Relaxed structures: Ca2PtNi3

In Ca2PtNi3, every Ca atom was replaced by Sr, Ba or La. Each began in the structure of Ca2PtNi3, and the atoms and the lattice relaxed within its symmetry.

Ca2PtNi3 (R-3m), relaxed in PBEsol (our DFT code):
{"group": "R-3m", "cell": {"a": 5.046, "c": 12.733}, "sites": [["Ca", "6c", 0, 0, 0.3764], ["Ni", "9d", 0, 0.5, 0.5], ["Pt", "3a", 0, 0, 0]]}

Ca2PtNi3 (R-3m), relaxed in vdW-DF-cx (VASP):
{"group": "R-3m", "cell": {"a": 5.056, "c": 12.773}, "sites": [["Ca", "6c", 0, 0, 0.3765], ["Ni", "9d", 0, 0.5, 0.5], ["Pt", "3a", 0, 0, 0]]}

Ca2PtNi3 (R-3m), relaxed in SG4 (VASP):
{"group": "R-3m", "cell": {"a": 5.064, "c": 12.733}, "sites": [["Ca", "6c", 0, 0, 0.3762], ["Ni", "9d", 0, 0.5, 0.5], ["Pt", "3a", 0, 0, 0]]}

Ca2PtNi3 (R-3m), relaxed in r2SCAN+rVV10 (our DFT code):
{"group": "R-3m", "cell": {"a": 5.05, "c": 12.803}, "sites": [["Ca", "6c", 0, 0, 0.3767], ["Ni", "9d", 0, 0.5, 0.5], ["Pt", "3a", 0, 0, 0]]}

Ca2PtNi3 (R-3m), relaxed in HISS (our DFT code):
{"group": "R-3m", "cell": {"a": 5.1, "c": 12.797}, "sites": [["Ca", "6c", 0, 0, 0.3765], ["Ni", "9d", 0, 0.5, 0.5], ["Pt", "3a", 0, 0, 0]]}

Ca2PtNi3 (R-3m), relaxed in HSE06 (our DFT code):
{"group": "R-3m", "cell": {"a": 5.107, "c": 12.824}, "sites": [["Ca", "6c", 0, 0, 0.3764], ["Ni", "9d", 0, 0.5, 0.5], ["Pt", "3a", 0, 0, 0]]}

Ca2PtNi3 (R-3m), relaxed in WC (SIESTA):
{"group": "R-3m", "cell": {"a": 5.051, "c": 12.775}, "sites": [["Ca", "6c", 0, 0, 0.3766], ["Ni", "9d", 0, 0.5, 0.5], ["Pt", "3a", 0, 0, 0]]}

Sr2PtNi3 (R-3m), relaxed in PBEsol (our DFT code):
{"group": "R-3m", "cell": {"a": 5.227, "c": 12.909}, "sites": [["Ni", "9d", 0, 0.5, 0.5], ["Pt", "3a", 0, 0, 0], ["Sr", "6c", 0, 0, 0.3755]]}

Sr2PtNi3 (R-3m), relaxed in SG4 (VASP):
{"group": "R-3m", "cell": {"a": 5.246, "c": 12.914}, "sites": [["Ni", "9d", 0, 0.5, 0.5], ["Pt", "3a", 0, 0, 0], ["Sr", "6c", 0, 0, 0.3753]]}

Sr2PtNi3 (R-3m), relaxed in r2SCAN+rVV10 (our DFT code):
{"group": "R-3m", "cell": {"a": 5.242, "c": 12.998}, "sites": [["Ni", "9d", 0, 0.5, 0.5], ["Pt", "3a", 0, 0, 0], ["Sr", "6c", 0, 0, 0.3758]]}

Sr2PtNi3 (R-3m), relaxed in HSE06 (our DFT code):
{"group": "R-3m", "cell": {"a": 5.294, "c": 13.018}, "sites": [["Ni", "9d", 0, 0.5, 0.5], ["Pt", "3a", 0, 0, 0], ["Sr", "6c", 0, 0, 0.3752]]}

Sr2PtNi3 (R-3m), relaxed in WC (SIESTA):
{"group": "R-3m", "cell": {"a": 5.233, "c": 12.997}, "sites": [["Ni", "9d", 0, 0.5, 0.5], ["Pt", "3a", 0, 0, 0], ["Sr", "6c", 0, 0, 0.3757]]}

Ba2PtNi3 (R-3m), relaxed in PBEsol (our DFT code):
{"group": "R-3m", "cell": {"a": 5.376, "c": 12.943}, "sites": [["Ba", "6c", 0, 0, 0.3743], ["Ni", "9d", 0, 0.5, 0.5], ["Pt", "3a", 0, 0, 0]]}

Ba2PtNi3 (R-3m), relaxed in SG4 (VASP):
{"group": "R-3m", "cell": {"a": 5.37, "c": 12.927}, "sites": [["Ba", "6c", 0, 0, 0.3742], ["Ni", "9d", 0, 0.5, 0.5], ["Pt", "3a", 0, 0, 0]]}

Ba2PtNi3 (R-3m), relaxed in r2SCAN+rVV10 (our DFT code):
{"group": "R-3m", "cell": {"a": 5.414, "c": 13.035}, "sites": [["Ba", "6c", 0, 0, 0.3744], ["Ni", "9d", 0, 0.5, 0.5], ["Pt", "3a", 0, 0, 0]]}

Ba2PtNi3 (R-3m), relaxed in HSE06 (our DFT code):
{"group": "R-3m", "cell": {"a": 5.445, "c": 13.077}, "sites": [["Ba", "6c", 0, 0, 0.3738], ["Ni", "9d", 0, 0.5, 0.5], ["Pt", "3a", 0, 0, 0]]}

Ba2PtNi3 (R-3m), relaxed in WC (SIESTA):
{"group": "R-3m", "cell": {"a": 5.399, "c": 13.089}, "sites": [["Ba", "6c", 0, 0, 0.3747], ["Ni", "9d", 0, 0.5, 0.5], ["Pt", "3a", 0, 0, 0]]}

La2PtNi3 (R-3m), relaxed in PBEsol (our DFT code):
{"group": "R-3m", "cell": {"a": 5.199, "c": 12.9}, "sites": [["La", "6c", 0, 0, 0.3764], ["Ni", "9d", 0, 0.5, 0.5], ["Pt", "3a", 0, 0, 0]]}

La2PtNi3 (R-3m), relaxed in vdW-DF-cx (VASP):
{"group": "R-3m", "cell": {"a": 5.216, "c": 12.957}, "sites": [["La", "6c", 0, 0, 0.3765], ["Ni", "9d", 0, 0.5, 0.5], ["Pt", "3a", 0, 0, 0]]}

La2PtNi3 (R-3m), relaxed in SG4 (VASP):
{"group": "R-3m", "cell": {"a": 5.197, "c": 12.89}, "sites": [["La", "6c", 0, 0, 0.3762], ["Ni", "9d", 0, 0.5, 0.5], ["Pt", "3a", 0, 0, 0]]}

La2PtNi3 (R-3m), relaxed in r2SCAN+rVV10 (our DFT code):
{"group": "R-3m", "cell": {"a": 5.224, "c": 12.993}, "sites": [["La", "6c", 0, 0, 0.3769], ["Ni", "9d", 0, 0.5, 0.5], ["Pt", "3a", 0, 0, 0]]}

La2PtNi3 (R-3m), relaxed in HISS (our DFT code):
{"group": "R-3m", "cell": {"a": 5.235, "c": 13.109}, "sites": [["La", "6c", 0, 0, 0.3771], ["Ni", "9d", 0, 0.5, 0.5], ["Pt", "3a", 0, 0, 0]]}

La2PtNi3 (R-3m), relaxed in HSE06 (our DFT code):
{"group": "R-3m", "cell": {"a": 5.242, "c": 13.107}, "sites": [["La", "6c", 0, 0, 0.377], ["Ni", "9d", 0, 0.5, 0.5], ["Pt", "3a", 0, 0, 0]]}

La2PtNi3 (R-3m), relaxed in WC (SIESTA):
{"group": "R-3m", "cell": {"a": 5.213, "c": 12.94}, "sites": [["La", "6c", 0, 0, 0.3766], ["Ni", "9d", 0, 0.5, 0.5], ["Pt", "3a", 0, 0, 0]]}

La2PtNi3 (R-3m), held on the lattice of Ca2PtNi3, relaxed in r2SCAN (our DFT code):
{"group": "R-3m", "cell": {"a": 5.073, "c": 12.852}, "sites": [["La", "6c", 0, 0, 0.3783], ["Ni", "9d", 0, 0.5, 0.5], ["Pt", "3a", 0, 0, 0]]}

La2PtNi3 (R-3m), held on the lattice of Ca2PtNi3, relaxed in PBEsol (our DFT code):
{"group": "R-3m", "cell": {"a": 5.046, "c": 12.733}, "sites": [["La", "6c", 0, 0, 0.3776], ["Ni", "9d", 0, 0.5, 0.5], ["Pt", "3a", 0, 0, 0]]}

La2PtNi3 (R-3m), held on the lattice of Ca2PtNi3, relaxed in SG4 (VASP):
{"group": "R-3m", "cell": {"a": 5.064, "c": 12.733}, "sites": [["La", "6c", 0, 0, 0.3772], ["Ni", "9d", 0, 0.5, 0.5], ["Pt", "3a", 0, 0, 0]]}

La2PtNi3 (R-3m), held on the lattice of Ca2PtNi3, relaxed in r2SCAN+rVV10 (our DFT code):
{"group": "R-3m", "cell": {"a": 5.05, "c": 12.803}, "sites": [["La", "6c", 0, 0, 0.3783], ["Ni", "9d", 0, 0.5, 0.5], ["Pt", "3a", 0, 0, 0]]}

La2PtNi3 (R-3m), held on the lattice of Ca2PtNi3, relaxed in HSE06 (our DFT code):
{"group": "R-3m", "cell": {"a": 5.107, "c": 12.825}, "sites": [["La", "6c", 0, 0, 0.3777], ["Ni", "9d", 0, 0.5, 0.5], ["Pt", "3a", 0, 0, 0]]}

La2PtNi3 (R-3m), held on the lattice of Ca2PtNi3, relaxed in WC (SIESTA):
{"group": "R-3m", "cell": {"a": 5.05, "c": 12.778}, "sites": [["La", "6c", 0, 0, 0.3779], ["Ni", "9d", 0, 0.5, 0.5], ["Pt", "3a", 0, 0, 0]]}
